LaTiTaNbO8 (P2)

LaTiTaNbO8 was built from Lu2TaNbO8 (P2; itself made from LuTaO4 by substitution) by replacing 50% of the Lu by La in an ordered pattern, then replacing Lu by Ti.

How was it computed?
We optimised the atoms and lattice with plane-wave r2SCAN in VASP, keeping the symmetry. We then ran the hybrid HSE06 (VASP) on the result. For comparison we relaxed it with PBEsol (VASP) and the machine-learned potential MACE-MPA-0.

Computing times, on virtual CPUs of a shared Intel Xeon server
Method | k-points | One run
r2SCAN (VASP) | 6×5×6 | 5.7 min on 8 CPUs
PBEsol (VASP) | 6×5×6 | 4.2 min on 6 CPUs
MS2 (VASP) | 6×5×6 | 14 min on 4 CPUs
HSE06 (VASP) | 3×3×3 | 9.2 min on 16 CPUs
MACE-MPA-0 | n/a | under 1 s on 1 CPU
One run is the wall time to compute the 12-atom cell from scratch, at fixed geometry with those k-points, plus any analysis of its bands, orbitals and charges, which differs between methods.

The density of states is a broadened average over interpolated bands, and can be 20% or more from the value at the Fermi level itself. The spins were started parallel, and another order may lie lower.

What does the calculation predict?
Property | r2SCAN | HSE06 | PBEsol | MACE-MPA-0
Band gap (eV) | 0.38 | 2.14 | 0.00 | n/a
Formation energy (eV/atom) | −3.250 | n/a | −3.025 | −3.093
Spin moment per atom (μB) | 0.08 | 0.08 | 0.08 | n/a
Volume per atom (Å³) | 12.71 | n/a | 12.41 | 12.91
Density of states within 0.4 eV of E_F (states/eV per atom) | n/a | n/a | 0.36 | n/a

In r2SCAN the valence edge is mainly Ti d; the conduction edge is mainly Ti d and Nb d.

What is known of its stability?
At 0 K, MACE-MPA-0 finds it unstable, with imaginary vibration at the zone centre (down to 55i cm⁻¹).

Where are the atoms?
The crystal is monoclinic (P2). Its primitive cell in POSCAR format:
LaTiTaNbO8
1.0
-0.3873 5.0493 0
0 0 5.7385
5.2468 0.1988 0
O Nb La Ti Ta
8 1 1 1 1
Direct
0.6719 0.4065 0.6974
0.3281 0.4065 0.3026
0.2562 0.6121 0.8007
0.7438 0.6121 0.1993
0.2396 0.8688 0.3335
0.7604 0.8688 0.6665
0.759 0.1021 0.1161
0.241 0.1021 0.8839
0.5 0.3141 0
0 0.2098 0.5
0 0.8129 0
0.5 0.6839 0.5